Relaxed structures: Pd3Au4Cu

Films of Pd3Au4Cu with (010) faces were cut to different thicknesses. Each has the bulk's composition, and bare surfaces. Indices refer to the conventional cell of the ordered crystal (C2/m). On the tetragonal axes of the simpler crystal in which Cu and Pd aren't told apart, (010) is of the type {110}. The in-plane lattice was held at the bulk's, and all atoms relaxed.

Pd3Au4Cu (C2/m), relaxed in PBEsol:
{"group": "C2/m", "cell": {"a": 8.713, "b": 3.989, "c": 7.952, "beta": 117.11}, "sites": [["Au", "4i", 0.2487, 0, 0.8713], ["Au", "4i", 0.2499, 0.5, 0.6224], ["Cu", "2c", 0, 0, 0.5], ["Pd", "2a", 0, 0, 0], ["Pd", "4i", 0.0009, 0.5, 0.7449]]}

The (010) surface of Pd3Au4Cu (C2/m), 4.0 Å film, relaxed in r2SCAN:
16
Lattice="8.0778 -0.0008 0 -4.034 7.7227 0 0 0 14.9944" pbc="T T F"
Au 3.997 1.988 6.446
Au 0.047 5.734 6.446
Pd 6.043 0.009 6.506
Au 0.042 1.967 6.487
Pd -2.017 3.861 6.521
Au 4.002 5.755 6.487
Pd -1.999 7.713 6.506
Cu 2.022 3.861 6.783
Cu 4.039 0 8.212
Pd 0 0 8.474
Au 2.064 1.873 8.548
Au 6.019 1.893 8.507
Pd 0.018 3.851 8.488
Pd 4.026 3.871 8.488
Au -1.975 5.828 8.507
Au 1.98 5.849 8.548

The (010) surface of Pd3Au4Cu (C2/m), 4.0 Å film, relaxed in PBEsol:
16
Lattice="7.9518 -0.0001 0 -3.9703 7.7561 0 0 0 14.9944" pbc="T T F"
Pd 5.952 0.011 6.534
Au 0.033 1.963 6.496
Au 3.944 1.976 6.472
Pd -1.985 3.878 6.539
Au 0.038 5.781 6.472
Au 3.949 5.793 6.496
Pd -1.97 7.745 6.534
Cu 1.991 3.878 6.757
Cu 3.976 0 8.238
Pd 0 0 8.455
Au 2.023 1.902 8.522
Au 5.934 1.915 8.498
Pd 0.015 3.867 8.46
Pd 3.967 3.889 8.46
Au -1.952 5.841 8.498
Au 1.959 5.854 8.522

The (010) surface of Pd3Au4Cu (C2/m), 6.0 Å film, relaxed in r2SCAN:
24
Lattice="8.0778 -0.0008 0 -4.034 7.7227 0 0 0 16.9889" pbc="T T F"
Pd 6.03 0.031 6.47
Au 4.005 1.939 6.48
Au 0.043 1.96 6.459
Pd -2.017 3.861 6.456
Au 0.039 5.783 6.48
Au 4.001 5.762 6.459
Pd -1.986 7.691 6.47
Cu 2.022 3.861 6.733
Pd 0 0 8.494
Cu 4.039 0 8.494
Au 2.041 1.868 8.494
Au 6.042 1.92 8.494
Pd 0.014 3.858 8.494
Pd 4.03 3.864 8.494
Au -1.999 5.802 8.494
Au 2.002 5.854 8.494
Cu 2.022 3.861 10.256
Pd 6.03 0.031 10.519
Au 4.005 1.939 10.509
Au 0.043 1.96 10.53
Pd -2.017 3.861 10.533
Au 0.039 5.783 10.509
Au 4.001 5.762 10.53
Pd -1.986 7.691 10.519

The (010) surface of Pd3Au4Cu (C2/m), 6.0 Å film, relaxed in PBEsol:
24
Lattice="7.9518 -0.0001 0 -3.9703 7.7561 0 0 0 16.9889" pbc="T T F"
Pd 5.932 0.028 6.512
Au 3.946 1.949 6.504
Au 0.036 1.964 6.487
Pd -1.985 3.878 6.492
Au 0.035 5.807 6.504
Au 3.945 5.792 6.487
Pd -1.951 7.728 6.512
Cu 1.991 3.878 6.74
Pd 0 0 8.494
Cu 3.976 0 8.494
Au 2.006 1.89 8.494
Au 5.951 1.932 8.494
Pd 0.01 3.876 8.494
Pd 3.972 3.88 8.494
Au -1.97 5.824 8.494
Au 1.976 5.866 8.494
Cu 1.991 3.878 10.249
Pd 5.932 0.028 10.477
Au 3.946 1.949 10.485
Au 0.036 1.964 10.502
Pd -1.985 3.878 10.497
Au 0.035 5.807 10.485
Au 3.945 5.792 10.502
Pd -1.951 7.728 10.477

The (010) surface of Pd3Au4Cu (C2/m), 8.0 Å film, relaxed in r2SCAN:
32
Lattice="8.0778 -0.0008 0 -4.034 7.7227 0 0 0 18.9833" pbc="T T F"
Au 0.043 1.955 6.435
Au 4.001 5.766 6.435
Pd 6.021 0.023 6.485
Au 4.003 1.945 6.457
Pd -2.017 3.861 6.463
Au 0.041 5.777 6.457
Pd -1.977 7.699 6.485
Cu 2.022 3.861 6.686
Pd 0 0 8.455
Cu 4.039 0 8.454
Au 2.043 1.906 8.489
Au 6.034 1.925 8.473
Pd 0.039 3.845 8.472
Pd 4.005 3.877 8.472
Au -1.99 5.797 8.473
Au 2 5.816 8.489
Pd 6.022 0.016 10.511
Au 0.027 1.936 10.51
Au 4.017 1.955 10.494
Pd -2.017 3.861 10.529
Cu 2.022 3.861 10.53
Au 0.026 5.767 10.494
Au 4.017 5.786 10.51
Pd -1.978 7.706 10.511
Cu 4.039 0 12.298
Pd 0 0 12.52
Au 2.058 1.915 12.526
Au 6.018 1.905 12.549
Pd 0.04 3.838 12.499
Pd 4.004 3.884 12.499
Au -1.974 5.817 12.549
Au 1.986 5.806 12.526

The (010) surface of Pd3Au4Cu (C2/m), 8.0 Å film, relaxed in PBEsol:
32
Lattice="7.9518 -0.0001 0 -3.9703 7.7561 0 0 0 18.9833" pbc="T T F"
Pd 5.926 0.021 6.537
Au 0.037 1.958 6.48
Au 3.945 1.951 6.497
Pd -1.985 3.878 6.519
Au 0.037 5.805 6.497
Au 3.945 5.798 6.48
Pd -1.945 7.735 6.537
Cu 1.991 3.878 6.709
Pd 0 0 8.471
Cu 3.976 0 8.473
Au 2.008 1.922 8.501
Au 5.944 1.934 8.489
Pd 0.035 3.866 8.486
Pd 3.946 3.89 8.486
Au -1.963 5.822 8.489
Au 1.973 5.834 8.501
Pd 5.931 0.012 10.497
Au 0.022 1.944 10.495
Au 3.959 1.956 10.483
Pd -1.985 3.878 10.512
Cu 1.991 3.878 10.51
Au 0.023 5.8 10.483
Au 3.959 5.812 10.495
Pd -1.95 7.744 10.497
Cu 3.976 0 12.275
Pd 0.04 3.857 12.446
Pd 3.941 3.899 12.446
Pd 0 0 12.464
Au 2.022 1.927 12.486
Au 5.93 1.92 12.504
Au -1.948 5.836 12.504
Au 1.96 5.829 12.486

The (010) surface of Pd3Au4Cu (C2/m), 10.0 Å film, relaxed in r2SCAN:
40
Lattice="8.0778 -0.0008 0 -4.034 7.7227 0 0 0 20.9778" pbc="T T F"
Au 4.003 1.947 6.433
Au 0.044 1.956 6.42
Pd -2.017 3.861 6.438
Au 0.041 5.774 6.433
Au 4 5.766 6.42
Pd 6.021 0.019 6.463
Pd -1.977 7.703 6.463
Cu 2.022 3.861 6.67
Pd 0 0 8.449
Cu 4.039 0 8.435
Au 2.046 1.904 8.476
Au 6.032 1.926 8.452
Pd 0.038 3.85 8.462
Pd 4.005 3.871 8.462
Au -1.988 5.796 8.452
Au 1.998 5.818 8.476
Pd 6.01 0.026 10.489
Au 0.031 1.937 10.489
Au 4.017 1.929 10.489
Pd -2.017 3.861 10.489
Cu 2.022 3.861 10.489
Au 0.027 5.793 10.489
Au 4.013 5.785 10.489
Pd -1.966 7.696 10.489
Pd 0 0 12.529
Cu 4.039 0 12.542
Au 2.046 1.904 12.502
Au 6.032 1.926 12.526
Pd 0.038 3.85 12.516
Pd 4.005 3.871 12.516
Au -1.988 5.796 12.526
Au 1.998 5.818 12.502
Cu 2.022 3.861 14.308
Pd 6.021 0.019 14.515
Au 4.003 1.947 14.545
Pd -2.017 3.861 14.54
Au 0.041 5.774 14.545
Pd -1.977 7.703 14.515
Au 0.044 1.956 14.558
Au 4 5.766 14.558

The (010) surface of Pd3Au4Cu (C2/m), 10.0 Å film, relaxed in PBEsol:
40
Lattice="7.9518 -0.0001 0 -3.9703 7.7561 0 0 0 20.9778" pbc="T T F"
Pd 5.926 0.018 6.532
Au 0.037 1.958 6.483
Au 3.945 1.953 6.494
Pd -1.985 3.878 6.509
Au 0.036 5.803 6.494
Au 3.945 5.798 6.483
Pd -1.944 7.738 6.532
Cu 1.991 3.878 6.708
Pd 0 0 8.482
Cu 3.976 0 8.469
Au 2.009 1.921 8.504
Au 5.943 1.935 8.485
Pd 0.035 3.87 8.49
Pd 3.946 3.886 8.49
Au -1.962 5.821 8.485
Au 1.972 5.836 8.504
Pd 5.915 0.02 10.489
Au 0.025 1.945 10.489
Au 3.957 1.94 10.489
Pd -1.985 3.878 10.489
Cu 1.991 3.878 10.489
Au 0.024 5.816 10.489
Au 3.956 5.811 10.489
Pd -1.933 7.736 10.489
Pd 0 0 12.496
Cu 3.976 0 12.508
Au 2.009 1.921 12.474
Au 5.943 1.935 12.493
Pd 0.035 3.87 12.488
Pd 3.946 3.886 12.488
Au -1.962 5.821 12.493
Au 1.972 5.836 12.474
Cu 1.991 3.878 14.269
Pd 5.926 0.018 14.445
Pd -1.944 7.738 14.445
Au 0.037 1.958 14.495
Au 3.945 1.953 14.484
Pd -1.985 3.878 14.469
Au 0.036 5.803 14.484
Au 3.945 5.798 14.495
